Computed properties of ScNiNSe (P4/mmm)

This crystal was derived from ScNiNO (P4/mmm) by replacing O by Se.

How was it computed?
PBEsol: plane-wave DFT (VASP), gave the structure
r2SCAN: meta-GGA DFT (VASP), relaxed for itself
r2SCAN-L: meta-GGA DFT (VASP), at the PBEsol geometry

Computing times, on virtual CPUs of a shared AMD EPYC server
Method | k-points | One run
PBEsol (VASP) | 11×7×7 | not given
r2SCAN (VASP) | 11×7×7 | not given
r2SCAN-L (VASP) | 11×7×7 | not given
RPA@PBEsol (VASP) | n/a | not given
PBEsol+DMFT (w2dynamics) | 20×20×12 | 5.9 min on 8 CPUs
One run is the wall time to compute the 8-atom cell from scratch, at fixed geometry with those k-points, plus any analysis of its bands, orbitals and charges, which differs between methods. The RPA's time for a cell covers about twenty starts of its program, on the primitive cell and several k-meshes, which count as one run. DMFT's k-points and times are for primitive cells, which can have fewer atoms, and one run covers its bands and all the iterations of its loop.

A machine-learned potential finds that this structure, once disturbed, distorts and gains at least 224 meV per atom. The properties listed below are for a state with no moment on Ni. r2SCAN-L is an orbital-free form of r2SCAN, which takes the density's Laplacian in place of the kinetic energy density. The density of states is a broadened average over interpolated bands, and can be 20% or more from the value at the Fermi level itself. A review of the runs doubts the band gap, density of states and formation energy from r2SCAN (VASP) and r2SCAN-L (VASP), as a missing or small moment may come from starting with too little spin, or none.

Where are the atoms?
The crystal is tetragonal (P4/mmm). Its 8-atom cell in POSCAR format:
ScNiNSe
1.0
-3.2578 0 0
0 -3.2572 -5.241
0 -3.2572 5.241
N Se Sc Ni
2 2 2 2
Direct
0 0.75 0.25
0 0.25 0.75
0.5 0.75 0.75
0.5 0.25 0.25
0.5 0.5 0
0.5 0 0.5
0 0 0
0 0.5 0.5

What does the calculation predict?
Method | Formation energy (eV/atom) | Volume per atom (Å³) | Density of states within 0.4 eV of E_F (states/eV per atom)
PBEsol | −0.676 | 13.90 | 0.53
r2SCAN | −0.768 | 14.26 | 0.46
r2SCAN-L | n/a | n/a | 0.48

It has no band gap in PBEsol. Dynamical mean-field theory (PBEsol+DMFT in w2dynamics; U = 8.9 eV and J = 0.93 eV on Ni d; a static U of 6 eV on N p and 3 eV on Se p) describes the paramagnet at 600 K. Such results depend on U and J, and some true Mott insulators stay metals. The paramagnet is a Fermi liquid. It has a mass enhancement of 1.4 and no large unscreened d moment.

What is known of its stability?
The RPA's numerical error is about 5 meV per atom in a crystal with a clear gap and 15 in one without (40 in a magnetic metal), or at times three times that, so it doesn't resolve smaller differences. Its formation energies count from magnetic elements whose own energies can be 0.1 to 0.2 eV per atom off. In RPA@PBEsol (VASP), at the PBEsol geometry and so with some strain energy, this crystal's formation energy from the elements is −0.684 eV/atom.